Computed properties of CuHfF6 (P-1)

The starting structure is that of CuZrF6 (P-1), with Zr replaced by Hf.

We optimised the atoms and lattice with plane-wave PBEsol in Quantum ESPRESSO, keeping the symmetry.

Computing times, on virtual CPUs of a shared server
Method | k-points | One run
PBEsol (Quantum ESPRESSO) | 8×8×9 | 3.2 min on 16 CPUs
One run is the wall time to compute the 8-atom cell from scratch, at fixed geometry with those k-points, plus any analysis of its bands, orbitals and charges, which differs between methods.

The density of states is a broadened average over interpolated bands, and can be 20% or more from the value at the Fermi level itself. The k-mesh alone can make changes of about 3% in the density of states, so its trend here is hardly resolved.

Property | PBEsol
Formation energy (eV/atom) | −2.879
Volume per atom (Å³) | 15.74
Density of states at E_F (states/eV per atom) | 0.82

It has no band gap in PBEsol, and the states at the Fermi level are mainly Cu d. Local-orbital LDA in the program SIESTA has no result, as it relaxes the parent to another structure.

The machine-learned potential PET-MAD-S 1.6 relaxes the crystal into a higher symmetry, or very nearly so.

The crystal is triclinic (P-1). Its primitive cell in extended XYZ format, in Å:
8
Lattice="-2.811 2.8001 3.9882 -2.803 2.8217 -3.9879 -0.0034 -5.6199 0.0003" pbc="T T T"
F -2.874 2.829 1.988
F -1.283 -4.082 0.063
F -2.744 -2.827 -1.987
F -4.335 4.084 -0.062
F -1.538 -1.28 0.03
F -4.08 1.282 -0.029
Cu 0 0 0
Hf -2.807 2.811 0